Relaxed structures: SiC

Biaxial strain was applied to SiC in the (0001) plane. Positive strain is tensile. The atoms and the rest of the lattice relaxed, so that the only stress is the imposed one.

SiC (R3m), -2.4% biaxial strain in the (0001) plane, relaxed in PBEsol (VASP):
{"group": "R3m", "cell": {"a": 3.006, "c": 68.399}, "sites": [["C", "3a", 0, 0, 0.0277], ["C", "3a", 0, 0, 0.1759], ["C", "3a", 0, 0, 0.3239], ["C", "3a", 0, 0, 0.398], ["C", "3a", 0, 0, 0.4721], ["C", "3a", 0, 0, 0.5462], ["C", "3a", 0, 0, 0.6202], ["C", "3a", 0, 0, 0.7684], ["C", "3a", 0, 0, 0.9166], ["Si", "3a", 0, 0, 0.0001], ["Si", "3a", 0, 0, 0.1483], ["Si", "3a", 0, 0, 0.2964], ["Si", "3a", 0, 0, 0.3705], ["Si", "3a", 0, 0, 0.4446], ["Si", "3a", 0, 0, 0.5186], ["Si", "3a", 0, 0, 0.5927], ["Si", "3a", 0, 0, 0.7408], ["Si", "3a", 0, 0, 0.889]]}
